Relaxed structures: InAlPAs

Biaxial strain was applied to InAlPAs in the (0001) plane. Positive strain is tensile. Indices refer to the conventional cell of the ordered crystal (R3m). The atoms and the rest of the lattice relaxed, so that the only stress is the imposed one.

InAlPAs (R3m), relaxed in r2SCAN (VASP):
{"group": "R3m", "cell": {"a": 4.096, "c": 20.018}, "sites": [["Al", "3a", 0, 0, 0.502], ["As", "3a", 0, 0, 0.1301], ["In", "3a", 0, 0, 0.9982], ["P", "3a", 0, 0, 0.6197]]}

InAlPAs (R3m), relaxed in N12 (VASP):
{"group": "R3m", "cell": {"a": 4.059, "c": 19.839}, "sites": [["Al", "3a", 0, 0, 0.4978], ["As", "3a", 0, 0, 0.8698], ["In", "3a", 0, 0, 0.0021], ["P", "3a", 0, 0, 0.3803]]}

InAlPAs (R3m), relaxed in MS2 (VASP):
{"group": "R3m", "cell": {"a": 4.094, "c": 20.015}, "sites": [["Al", "3a", 0, 0, 0.502], ["As", "3a", 0, 0, 0.13], ["In", "3a", 0, 0, 0.9985], ["P", "3a", 0, 0, 0.6195]]}

InAlPAs (R3m), -1% biaxial strain in the (0001) plane, relaxed in r2SCAN (VASP):
{"group": "R3m", "cell": {"a": 4.055, "c": 20.126}, "sites": [["Al", "3a", 0, 0, 0.5023], ["As", "3a", 0, 0, 0.1297], ["In", "3a", 0, 0, 0.9987], ["P", "3a", 0, 0, 0.6193]]}

InAlPAs (R3m), -1% biaxial strain in the (0001) plane, relaxed in PBEsol (VASP):
{"group": "R3m", "cell": {"a": 4.049, "c": 20.085}, "sites": [["Al", "3a", 0, 0, 0.4977], ["As", "3a", 0, 0, 0.8705], ["In", "3a", 0, 0, 0.0014], ["P", "3a", 0, 0, 0.3804]]}

InAlPAs (R3m), -1% biaxial strain in the (0001) plane, relaxed in N12 (VASP):
{"group": "R3m", "cell": {"a": 4.018, "c": 19.948}, "sites": [["Al", "3a", 0, 0, 0.4975], ["As", "3a", 0, 0, 0.8702], ["In", "3a", 0, 0, 0.0015], ["P", "3a", 0, 0, 0.3808]]}

InAlPAs (R3m), -1% biaxial strain in the (0001) plane, relaxed in MS2 (VASP):
{"group": "R3m", "cell": {"a": 4.052, "c": 20.125}, "sites": [["Al", "3a", 0, 0, 0.4977], ["As", "3a", 0, 0, 0.8703], ["In", "3a", 0, 0, 0.0011], ["P", "3a", 0, 0, 0.3809]]}

InAlPAs (R3m), -0.5% biaxial strain in the (0001) plane, relaxed in r2SCAN (VASP):
{"group": "R3m", "cell": {"a": 4.075, "c": 20.072}, "sites": [["Al", "3a", 0, 0, 0.4979], ["As", "3a", 0, 0, 0.8701], ["In", "3a", 0, 0, 0.0015], ["P", "3a", 0, 0, 0.3805]]}

InAlPAs (R3m), -0.5% biaxial strain in the (0001) plane, relaxed in PBEsol (VASP):
{"group": "R3m", "cell": {"a": 4.069, "c": 20.025}, "sites": [["Al", "3a", 0, 0, 0.5021], ["As", "3a", 0, 0, 0.1297], ["In", "3a", 0, 0, 0.9984], ["P", "3a", 0, 0, 0.6198]]}

InAlPAs (R3m), -0.5% biaxial strain in the (0001) plane, relaxed in N12 (VASP):
{"group": "R3m", "cell": {"a": 4.038, "c": 19.893}, "sites": [["Al", "3a", 0, 0, 0.5024], ["As", "3a", 0, 0, 0.13], ["In", "3a", 0, 0, 0.9982], ["P", "3a", 0, 0, 0.6194]]}

InAlPAs (R3m), -0.5% biaxial strain in the (0001) plane, relaxed in MS2 (VASP):
{"group": "R3m", "cell": {"a": 4.073, "c": 20.071}, "sites": [["Al", "3a", 0, 0, 0.5021], ["As", "3a", 0, 0, 0.1299], ["In", "3a", 0, 0, 0.9987], ["P", "3a", 0, 0, 0.6193]]}

InAlPAs (R3m), +0.5% biaxial strain in the (0001) plane, relaxed in r2SCAN (VASP):
{"group": "R3m", "cell": {"a": 4.116, "c": 19.966}, "sites": [["Al", "3a", 0, 0, 0.4981], ["As", "3a", 0, 0, 0.8697], ["In", "3a", 0, 0, 0.002], ["P", "3a", 0, 0, 0.3801]]}

InAlPAs (R3m), +0.5% biaxial strain in the (0001) plane, relaxed in PBEsol (VASP):
{"group": "R3m", "cell": {"a": 4.11, "c": 19.91}, "sites": [["Al", "3a", 0, 0, 0.5018], ["As", "3a", 0, 0, 0.1301], ["In", "3a", 0, 0, 0.9978], ["P", "3a", 0, 0, 0.6202]]}

InAlPAs (R3m), +0.5% biaxial strain in the (0001) plane, relaxed in N12 (VASP):
{"group": "R3m", "cell": {"a": 4.079, "c": 19.786}, "sites": [["Al", "3a", 0, 0, 0.5021], ["As", "3a", 0, 0, 0.1304], ["In", "3a", 0, 0, 0.9977], ["P", "3a", 0, 0, 0.6199]]}

InAlPAs (R3m), +0.5% biaxial strain in the (0001) plane, relaxed in MS2 (VASP):
{"group": "R3m", "cell": {"a": 4.114, "c": 19.963}, "sites": [["Al", "3a", 0, 0, 0.5018], ["As", "3a", 0, 0, 0.1302], ["In", "3a", 0, 0, 0.9983], ["P", "3a", 0, 0, 0.6197]]}

InAlPAs (R3m), +1% biaxial strain in the (0001) plane, relaxed in r2SCAN (VASP):
{"group": "R3m", "cell": {"a": 4.137, "c": 19.914}, "sites": [["Al", "3a", 0, 0, 0.4983], ["As", "3a", 0, 0, 0.8695], ["In", "3a", 0, 0, 0.0023], ["P", "3a", 0, 0, 0.3799]]}

InAlPAs (R3m), +1% biaxial strain in the (0001) plane, relaxed in PBEsol (VASP):
{"group": "R3m", "cell": {"a": 4.131, "c": 19.854}, "sites": [["Al", "3a", 0, 0, 0.4983], ["As", "3a", 0, 0, 0.8697], ["In", "3a", 0, 0, 0.0024], ["P", "3a", 0, 0, 0.3796]]}

InAlPAs (R3m), +1% biaxial strain in the (0001) plane, relaxed in N12 (VASP):
{"group": "R3m", "cell": {"a": 4.099, "c": 19.734}, "sites": [["Al", "3a", 0, 0, 0.498], ["As", "3a", 0, 0, 0.8695], ["In", "3a", 0, 0, 0.0026], ["P", "3a", 0, 0, 0.3799]]}

InAlPAs (R3m), +1% biaxial strain in the (0001) plane, relaxed in MS2 (VASP):
{"group": "R3m", "cell": {"a": 4.134, "c": 19.907}, "sites": [["Al", "3a", 0, 0, 0.4983], ["As", "3a", 0, 0, 0.8696], ["In", "3a", 0, 0, 0.002], ["P", "3a", 0, 0, 0.3801]]}

InAlPAs (R3m), +1% biaxial strain in the (0001) plane, other dimensions held, relaxed in r2SCAN (VASP):
{"group": "R3m", "cell": {"a": 4.137, "c": 20.019}, "sites": [["Al", "3a", 0, 0, 0.4981], ["As", "3a", 0, 0, 0.8697], ["In", "3a", 0, 0, 0.0022], ["P", "3a", 0, 0, 0.3801]]}

InAlPAs (R3m), +1% biaxial strain in the (0001) plane, other dimensions held, relaxed in PBEsol (VASP):
{"group": "R3m", "cell": {"a": 4.131, "c": 19.967}, "sites": [["Al", "3a", 0, 0, 0.4982], ["As", "3a", 0, 0, 0.8698], ["In", "3a", 0, 0, 0.0023], ["P", "3a", 0, 0, 0.3797]]}

InAlPAs (R3m), +1% biaxial strain in the (0001) plane, other dimensions held, relaxed in N12 (VASP):
{"group": "R3m", "cell": {"a": 4.099, "c": 19.839}, "sites": [["Al", "3a", 0, 0, 0.4979], ["As", "3a", 0, 0, 0.8696], ["In", "3a", 0, 0, 0.0025], ["P", "3a", 0, 0, 0.3801]]}

InAlPAs (R3m), +1% biaxial strain in the (0001) plane, other dimensions held, relaxed in MS2 (VASP):
{"group": "R3m", "cell": {"a": 4.134, "c": 20.019}, "sites": [["Al", "3a", 0, 0, 0.4981], ["As", "3a", 0, 0, 0.8698], ["In", "3a", 0, 0, 0.0019], ["P", "3a", 0, 0, 0.3802]]}
